Crystal record: Ta3VB4 (Pm)

This crystal was modelled from Ti3VB4 (Pm; itself made from TiB by substitution) by replacing Ti by Ta.

Method
PBE: plane-wave DFT (Quantum ESPRESSO), gave the structure
PET-OMat-S: machine-learned potential, relaxed for itself

Computing times, on virtual CPUs of a shared server
Method | k-points | One run
PBE (Quantum ESPRESSO) | 8×11×6 | 84 s on 8 CPUs
LAK (VASP) | 8×11×6 | not given
PET-OMat-S | n/a | under 1 s on 1 CPU
One run is the wall time to compute the 8-atom cell from scratch, at fixed geometry with those k-points, plus any analysis of its bands, orbitals and charges, which differs between methods.

The density of states is a broadened average over interpolated bands, and can be 20% or more from the value at the Fermi level itself.

Properties
Method | Formation energy (eV/atom) | Volume per atom (Å³) | Bulk modulus (GPa) | Density of states at E_F (states/eV per atom)
PBE | −0.793 | 10.85 | n/a | 0.24
PET-OMat-S | −0.788 | 10.88 | 277 | n/a

It has no band gap in PBE, and the states at the Fermi level are mainly Ta d and V d.

Stability
At 0 K, PET-OMat-S finds no imaginary vibration in a supercell of 32 atoms.

Structure
data_Ta3VB4
_symmetry_space_group_name_H-M 'Pm'
_symmetry_Int_Tables_number 6
_cell_length_a 4.601
_cell_length_b 3.124
_cell_length_c 6.041
_cell_angle_alpha 90
_cell_angle_beta 90.6
_cell_angle_gamma 90
loop_
_atom_site_label
_atom_site_fract_x
_atom_site_fract_y
_atom_site_fract_z
B1 0.8924 0.5 0.4595
B2 0.0971 0 0.5269
B3 0.4067 0 0.0342
B4 0.6136 0.5 0.9741
Ta1 0.3745 0.5 0.3219
Ta2 0.6213 0 0.6756
Ta3 0.1199 0.5 0.8309
V1 0.8745 0 0.1769